Relaxed structures: Pt2Si

In Pt2Si, one Pt atom in 18 (11-fold site) was replaced by Al or Sn. All runs used one cell of 27 atoms, in which the atoms and the lattice relaxed.

Pt2Si (P31m), relaxed in HSE12:
{"group": "P31m", "cell": {"a": 6.45, "c": 3.581}, "sites": [["Pt", "3c", 0, 0.3843, 0.999], ["Pt", "3c", 0, 0.7256, 0.499], ["Si", "1a", 0, 0, 0.9992], ["Si", "2b", "1/3", "2/3", 0.5034]]}

Al substituting for Pt (11-fold site) in Pt2Si (P31m), 1 in 18, relaxed in PBEsol (doubtful: the cell's symmetry or starting geometry may have kept it from a lower structure):
27
Lattice="-3.2883 5.6602 3.4819 -3.2883 -5.6602 3.4819 6.5852 0 3.4887" pbc="T T T"
Pt -1.139 -2.157 3.482
Si 0.008 0 3.468
Pt 2.497 0 3.48
Si 6.397 0 3.454
Pt -1.139 2.157 3.482
Si -3.223 -1.988 4.993
Si -3.223 1.988 4.993
Pt -2.302 -4.195 5.104
Pt -2.302 4.195 5.104
Si 3.287 -1.935 5.222
Si 3.287 1.935 5.222
Pt 0.939 -1.502 5.265
Pt -1.956 0 5.341
Pt 4.661 0 5.263
Pt 0.939 1.502 5.265
Si 0 -3.651 5.392
Si 0 3.651 5.392
Al -4.037 0 6.909
Pt 2.024 -3.517 6.968
Pt -1.239 -2.177 6.999
Si -0.024 0 7.032
Pt 2.526 0 7.032
Pt -1.239 2.177 6.999
Pt 2.024 3.517 6.968
Pt -2.049 0 8.593
Pt 0.995 -1.514 8.813
Pt 0.995 1.514 8.813

Al substituting for Pt (11-fold site) in Pt2Si (P31m), 1 in 18, relaxed in r2SCAN (doubtful: the cell's symmetry or starting geometry may have kept it from a lower structure):
27
Lattice="-3.2851 5.6436 3.5501 -3.2851 -5.6436 3.5501 6.5736 0 3.5521" pbc="T T T"
Si 0.011 0 3.535
Pt 2.489 0 3.541
Si 6.398 0 3.529
Pt -1.153 -2.143 3.563
Pt -1.153 2.143 3.563
Si -3.23 -1.975 5.073
Si -3.23 1.975 5.073
Pt -2.314 -4.177 5.215
Pt -2.314 4.177 5.215
Si 3.281 -1.932 5.308
Si 3.281 1.932 5.308
Pt 0.938 -1.5 5.356
Pt 4.654 0 5.359
Pt 0.938 1.5 5.356
Si -0.011 -3.641 5.494
Pt -1.973 0 5.465
Si -0.011 3.641 5.494
Al -4.035 0 7.05
Pt 2.016 -3.512 7.097
Pt -1.2 -2.175 7.139
Pt -1.2 2.175 7.139
Pt 2.016 3.512 7.097
Si -0.019 0 7.158
Pt 2.516 0 7.159
Pt -2.061 0 8.749
Pt 0.995 -1.504 8.99
Pt 0.995 1.504 8.99

Al substituting for Pt (11-fold site) in Pt2Si (P31m), 1 in 18, relaxed in HSE06 (doubtful: the cell's symmetry or starting geometry may have kept it from a lower structure):
27
Lattice="-3.2798 5.6446 3.5141 -3.2798 -5.6446 3.5141 6.5646 0 3.5177" pbc="T T T"
Pt -1.143 -2.157 3.521
Si 0.016 0 3.505
Pt 2.499 0 3.51
Si 6.375 0 3.48
Pt -1.143 2.157 3.521
Si -3.216 -1.982 5.036
Si -3.216 1.982 5.036
Pt -2.308 -4.187 5.155
Pt -2.308 4.187 5.155
Si 3.276 -1.918 5.268
Pt 0.93 -1.489 5.316
Pt 4.67 0 5.308
Pt 0.93 1.489 5.316
Si 3.276 1.918 5.268
Si -0.007 -3.635 5.431
Pt -1.954 0 5.409
Si -0.007 3.635 5.431
Pt 2.014 -3.503 7.026
Al -4.032 0 6.969
Pt 2.014 3.503 7.026
Pt -1.229 -2.189 7.065
Si -0.023 0 7.095
Pt 2.535 0 7.094
Pt -1.229 2.189 7.065
Pt -2.054 0 8.654
Pt 0.984 -1.507 8.888
Pt 0.984 1.507 8.888

Al substituting for Pt (11-fold site) in Pt2Si (P31m), 1 in 18, relaxed in HSE12 (doubtful: the cell's symmetry or starting geometry may have kept it from a lower structure):
27
Lattice="-3.2709 5.6346 3.5103 -3.2709 -5.6346 3.5103 6.5479 0 3.5148" pbc="T T T"
Pt -1.14 -2.16 3.517
Si 0.018 0 3.503
Pt 2.499 0 3.51
Si 6.359 0 3.475
Pt -1.14 2.16 3.517
Si -3.205 -1.979 5.034
Si -3.205 1.979 5.034
Pt -2.304 -4.182 5.15
Pt -2.304 4.182 5.15
Si 3.268 -1.909 5.266
Pt 0.923 -1.482 5.314
Pt 4.671 0 5.304
Pt 0.923 1.482 5.314
Si 3.268 1.909 5.266
Si -0.006 -3.628 5.423
Pt -1.941 0 5.402
Si -0.006 3.628 5.423
Pt 2.007 -3.494 7.018
Al -4.02 0 6.959
Pt 2.007 3.494 7.018
Pt -1.232 -2.191 7.057
Si -0.024 0 7.089
Pt 2.537 0 7.087
Pt -1.232 2.191 7.057
Pt -2.045 0 8.644
Pt 0.978 -1.503 8.875
Pt 0.978 1.503 8.875

Sn substituting for Pt (11-fold site) in Pt2Si (P31m), 1 in 18, relaxed in PBEsol (doubtful: the cell's symmetry or starting geometry may have kept it from a lower structure):
27
Lattice="-3.2586 5.5691 3.6351 -3.2586 -5.5691 3.6351 6.5416 0 3.6565" pbc="T T T"
Pt -1.126 -2.247 3.624
Si 0.011 0 3.618
Pt -1.126 2.247 3.624
Pt 2.496 0 3.687
Si 6.418 0 3.686
Si -3.202 -1.905 5.076
Si -3.202 1.905 5.076
Pt -1.769 0 5.341
Pt -2.337 -4.094 5.429
Pt -2.337 4.094 5.429
Si 3.251 -1.895 5.465
Pt 0.911 -1.512 5.469
Pt 4.674 0 5.547
Pt 0.911 1.512 5.469
Si 3.251 1.895 5.465
Si -0.012 -3.641 5.806
Si -0.012 3.641 5.806
Sn -3.808 0 7.24
Pt 2.018 -3.44 7.316
Pt -1.285 -2.095 7.284
Si -0.037 0 7.299
Pt 2.478 0 7.294
Pt -1.285 2.095 7.284
Pt 2.018 3.44 7.316
Pt 0.92 -1.499 9.143
Pt 0.92 1.499 9.143
Pt -1.847 0 9.159

Sn substituting for Pt (11-fold site) in Pt2Si (P31m), 1 in 18, relaxed in r2SCAN (doubtful: the cell's symmetry or starting geometry may have kept it from a lower structure):
27
Lattice="-3.2842 5.5592 3.706 -3.2842 -5.5592 3.706 6.5469 0 3.6864" pbc="T T T"
Pt -1.192 -2.186 3.708
Si -0.021 0 3.676
Pt 2.457 0 3.717
Si 6.426 0 3.73
Pt -1.192 2.186 3.708
Si -3.237 -1.882 5.134
Si -3.237 1.882 5.134
Pt -2.388 -4.064 5.541
Si 3.234 -1.909 5.495
Pt 0.896 -1.527 5.54
Pt -1.803 0 5.488
Pt 0.896 1.527 5.54
Si 3.234 1.909 5.495
Pt -2.388 4.064 5.541
Pt 4.629 0 5.593
Si -0.053 -3.642 5.893
Si -0.053 3.642 5.893
Pt 1.999 -3.447 7.416
Pt -1.231 -2.108 7.429
Sn -3.846 0 7.357
Si -0.04 0 7.42
Pt 2.444 0 7.391
Pt -1.231 2.108 7.429
Pt 1.999 3.447 7.416
Pt 0.925 -1.491 9.317
Pt -1.92 0 9.296
Pt 0.925 1.491 9.317

Sn substituting for Pt (11-fold site) in Pt2Si (P31m), 1 in 18, relaxed in HSE06 (doubtful: the cell's symmetry or starting geometry may have kept it from a lower structure):
27
Lattice="-3.2671 5.5577 3.6648 -3.2671 -5.5577 3.6648 6.5315 0 3.662" pbc="T T T"
Si 0.003 0 3.648
Pt -1.165 -2.226 3.663
Pt 2.488 0 3.698
Si 6.399 0 3.693
Pt -1.165 2.226 3.663
Si -3.216 -1.898 5.113
Si -3.216 1.898 5.113
Pt -1.788 0 5.4
Pt -2.366 -4.085 5.476
Si 3.241 -1.893 5.482
Pt 0.903 -1.514 5.496
Pt 0.903 1.514 5.496
Si 3.241 1.893 5.482
Pt -2.366 4.085 5.476
Pt 4.661 0 5.562
Si -0.035 -3.633 5.818
Si -0.035 3.633 5.818
Pt -1.262 -2.108 7.334
Sn -3.82 0 7.282
Si -0.039 0 7.342
Pt 2.467 0 7.327
Pt -1.262 2.108 7.334
Pt 1.995 -3.433 7.353
Pt 1.995 3.433 7.353
Pt 0.907 -1.488 9.209
Pt -1.885 0 9.203
Pt 0.907 1.488 9.209

Sn substituting for Pt (11-fold site) in Pt2Si (P31m), 1 in 18, relaxed in HSE12 (doubtful: the cell's symmetry or starting geometry may have kept it from a lower structure):
27
Lattice="-3.2636 5.5498 3.6572 -3.2636 -5.5498 3.6572 6.519 0 3.6496" pbc="T T T"
Si 0.004 0 3.643
Pt -1.167 -2.227 3.657
Pt 2.488 0 3.688
Si 6.381 0 3.679
Pt -1.167 2.227 3.657
Si -3.213 -1.897 5.109
Si -3.213 1.897 5.109
Pt -1.79 0 5.391
Pt -2.368 -4.084 5.463
Si 3.235 -1.889 5.469
Pt 0.899 -1.51 5.483
Pt 4.659 0 5.548
Pt 0.899 1.51 5.483
Si 3.235 1.889 5.469
Pt -2.368 4.084 5.463
Si -0.038 -3.627 5.791
Si -0.038 3.627 5.791
Pt 1.985 -3.426 7.333
Pt -1.262 -2.113 7.315
Sn -3.82 0 7.262
Si -0.041 0 7.322
Pt 2.466 0 7.306
Pt -1.262 2.113 7.315
Pt 1.985 3.426 7.333
Pt 0.9 -1.481 9.187
Pt -1.889 0 9.174
Pt 0.9 1.481 9.187
